Relaxed structures: GeBiSbSe4

In GeBiSbSe4, one Bi atom in 4 was replaced by Mg or Sn. All runs used one cell of 28 atoms, in which the atoms and the lattice relaxed.

Mg substituting for Bi in GeBiSbSe4 (R3m), 1 in 4, relaxed in rev-vdW-DF2 (VASP):
{"group": "R3m", "cell": {"a": 8.032, "c": 39.244}, "sites": [["Bi", "9b", 0.1671, 0.3343, 0.9029], ["Ge", "3a", 0, 0, 0.4319], ["Ge", "9b", 0.1685, 0.3369, 0.7645], ["Mg", "3a", 0, 0, 0.5753], ["Sb", "3a", 0, 0, 0.0036], ["Sb", "9b", 0.1687, 0.3374, 0.335], ["Se", "3a", 0, 0, 0.1311], ["Se", "3a", 0, 0, 0.2893], ["Se", "3a", 0, 0, 0.7108], ["Se", "3a", 0, 0, 0.8609], ["Se", "9b", 0.0026, 0.5013, 0.1309], ["Se", "9b", 0.0035, 0.5018, 0.7105], ["Se", "9b", 0.0149, 0.5075, 0.2886], ["Se", "9b", 0.1771, 0.3542, 0.2001]]}

Sn substituting for Bi in GeBiSbSe4 (R3m), 1 in 4, relaxed in rev-vdW-DF2 (VASP):
{"group": "R3m", "cell": {"a": 8.068, "c": 39.245}, "sites": [["Bi", "9b", 0.0012, 0.5006, 0.4296], ["Ge", "3a", 0, 0, 0.5695], ["Ge", "9b", 0.0005, 0.5003, 0.5682], ["Sb", "3a", 0, 0, 0.0007], ["Sb", "9b", 0.1678, 0.3355, 0.3291], ["Se", "3a", 0, 0, 0.1377], ["Se", "3a", 0, 0, 0.2883], ["Se", "3a", 0, 0, 0.71], ["Se", "3a", 0, 0, 0.8685], ["Se", "9b", 0.0004, 0.5002, 0.7098], ["Se", "9b", 0.0005, 0.5002, 0.2888], ["Se", "9b", 0.001, 0.5005, 0.8692], ["Se", "9b", 0.0035, 0.5018, 0.1371], ["Sn", "3a", 0, 0, 0.4298]]}
